Trigonal Al5NAs2Bi2 from first principles

This crystal was modelled from Ga5NAs2Sb2 (R3m; itself made from GaAs by substitution) by replacing Ga by Al, then replacing Sb by Bi.

How was it computed?
Our DFT code relaxed the cell in r2SCAN, with our DFT code's soft PAW datasets, plane waves to 500 eV, Gaussian smearing of 0.1 eV. A copy was also relaxed with PBEsol (VASP) and the machine-learned potential PET-OMat-S.

Computing times, on virtual CPUs of a shared AMD EPYC server
Method | k-points | One run
r2SCAN (our DFT code) | 9×9×9 | 3 min on 1 CPU
r2SCAN (VASP) | 9×9×9 | not given
PBEsol (VASP) | 9×9×9 | not given
r2SCAN+D4 (VASP) | 9×9×9 | not given
HSE06 (our DFT code) | 9×9×9 | 1.8 min on 16 CPUs
PET-OMat-S | n/a | under 1 s on 1 CPU
One run is the wall time to compute the 10-atom cell from scratch, at fixed geometry with those k-points, plus any analysis of its bands, orbitals and charges, which differs between methods.

A machine-learned potential finds that this structure, once disturbed, distorts and gains at least 166 meV per atom. The density of states is a broadened average over interpolated bands, and can be 20% or more from the value at the Fermi level itself.

Where are the atoms?
The crystal is trigonal (R3m). Its primitive cell in extended XYZ format, in Å:
10
Lattice="4.0263 0 0 -2.0132 -3.4869 0 0 2.3246 -16.7905" pbc="T T T"
N 0 0 -12.391
Al 2.013 -1.162 -16.77
Al 0 -2.325 -3.245
Al 2.013 -1.162 -7.217
Al 0 0 -10.526
Al 2.013 1.162 -12.803
As 0 0 -2.437
As 2.013 -1.162 -9.641
Bi 0 -2.325 -5.969
Bi 2.013 1.162 -15.545

What does the calculation predict?
Property | Method and value
Formation energy (eV/atom) | r2SCAN gives −0.147, PBEsol gives −0.049, PET-OMat-S gives −0.049
Volume per atom (Å³) | r2SCAN gives 23.57, PBEsol gives 23.31, PET-OMat-S gives 24.15
Density of states at E_F (states/eV per atom) | r2SCAN gives 0.15, PBEsol gives 0.22

It has no band gap in r2SCAN. It has none in HSE06 either. N12 in the program VASP disagrees on the formation energy, giving 0.125 eV/atom.

What is known of its stability?
At 0 K, PET-OMat-S finds it unstable, with imaginary vibration at the zone centre (down to 99i cm⁻¹).